WMo2N3 (P-62m)

This crystal was derived from WMo2P3 (P-62m; itself made from MoP by substitution) by replacing P by N.

We optimised the atoms and lattice with plane-wave PBEsol, keeping the symmetry. For comparison we relaxed it with the machine-learned potential MACE-MPA-0.

Computing times, on virtual CPUs of a shared Intel Xeon (Granite Rapids) server
Method | k-points | One run
PBEsol | 9×9×14 | 65 s on 1 CPU
MACE-MPA-0 | n/a | under 1 s on 1 CPU
One run is the wall time to compute the 6-atom cell from scratch, at fixed geometry with those k-points, plus any analysis of its bands, orbitals and charges, which differs between methods.

PBEsol: This metal's shear constants change too much with the k-mesh or smearing to give. The plasma energy is the unscreened one, from the bands' slopes on the Fermi surface, which was sampled on a fine grid of its own, and not on the k-mesh. It is not the plasmon's energy, which is shifted by transitions between bands. Among metals that have been measured, Drude fits to optical data mostly come within 10% of such values for simple and noble metals. They are up to about 40% lower for transition metals and their compounds, and lower still for strongly correlated ones. The mean over directions is a root mean square. Spin-orbit coupling can matter with W: in tests on metals with 5d elements, it lowered the plasma energy by 5% typically and 17% at most. The product ρλ of resistivity and mean free path follows from the Fermi surface alone, which was sampled on a fine grid of its own, and not on the k-mesh. It assumes one mean free path λ for all electrons, and gives neither ρ nor λ by itself. The smaller it is, the less resistivity a thin film's or wire's surfaces add. As a guide to real films it is rough: among metals that have been measured, fits to resistivity against thickness match it for some, and are larger for most, at times tenfold. The mean over directions is a harmonic one. Spin-orbit coupling can matter with W: in tests on W and Pt, it raised ρλ by 10 to 25%.

data_WMo2N3
_symmetry_space_group_name_H-M 'P-62m'
_symmetry_Int_Tables_number 189
_cell_length_a 4.93
_cell_length_b 4.93
_cell_length_c 2.839
_cell_angle_alpha 90
_cell_angle_beta 90
_cell_angle_gamma 120
loop_
_atom_site_label
_atom_site_fract_x
_atom_site_fract_y
_atom_site_fract_z
N1 0 0.6723 0.5
Mo1 0.3333 0.6667 0
W1 0 0 0

At 0 K, PBEsol finds an imaginary vibration in a supercell of 162 atoms, which may only come from too few k-points.

Method | Formation energy (eV/atom) | Volume per atom (Å³) | Drude plasma energy (mean over directions), in eV | Resistivity times mean free path, ρλ (mean over directions), in 10⁻¹⁶ Ω m²
PBEsol | −0.444 | 9.96 | 6.76 | 6.5
MACE-MPA-0 | −0.347 | 9.88 | n/a | n/a

It has no band gap in PBEsol, and the states at the Fermi level are mainly Mo d.